Relaxed structures: Mg3ZnO4

One point defect at a time was put into strained Mg3ZnO4: O vacancy (site 3 of 3); H interstitial. The perfect cell has 32 atoms. Its lattice was held, and the atoms relaxed.

A neutral O vacancy (site 3 of 3) in Mg3ZnO4 (P4/mmm), under +1.6% of biaxial strain in the (001) plane, 32-atom cell, relaxed in PBE (VASP):
{"group": "I4/mmm", "cell": {"a": 8.682, "c": 8.441}, "sites": [["Mg", "8f", 0.25, 0.25, 0.25], ["Mg", "8i", 0, 0.2417, 0], ["Mg", "8j", 0, 0.2613, 0.5], ["O", "2a", 0, 0, 0], ["O", "4c", 0, 0.5, 0], ["O", "8h", 0.2493, 0.2493, 0], ["O", "16n", 0, 0.2509, 0.2516], ["Zn", "4d", 0, 0.5, 0.25], ["Zn", "4e", 0, 0, 0.2825]]}

A neutral H interstitial in Mg3ZnO4 (P4/mmm), under +1.6% of biaxial strain in the (001) plane, 32-atom cell, relaxed in PBE (VASP):
33
Lattice="4.3411 -4.3411 4.2203 -4.3411 -4.3411 -4.2203 4.3411 4.3411 -4.2203" pbc="T T T"
O 0.033 0 -6.329
Mg 2.177 0 -6.279
O 0.044 -2.145 -4.22
Mg 2.235 -2.123 -4.22
Zn 0.042 0 -4.22
O 2.212 0 -4.22
Mg 2.235 2.123 -4.22
Mg 2.177 0 -2.162
Mg 0.034 -6.501 -2.119
O 0.04 -4.341 -2.095
Mg 2.24 -4.341 -2.076
O -2.133 -2.177 -2.117
Mg 0.034 -2.181 -2.119
O 2.209 -2.164 -2.104
Mg 4.375 -2.16 -2.102
O 0.033 0 -2.111
O 4.381 0 -2.125
O 2.209 2.164 -2.104
Mg 4.375 2.16 -2.102
O 0.033 -6.507 0
Mg 2.181 -6.443 0
Zn 0.04 -4.341 0
O 2.212 -4.341 0
O 0.033 -2.175 0
Mg 2.181 -2.239 0
O 4.385 -2.196 0
O 1.997 0 0
H 3.033 0 0
Zn 4.706 0 0
O 6.628 0 0
Zn 8.627 0 0
Mg 2.24 -4.341 2.076
O 2.209 -2.164 2.104
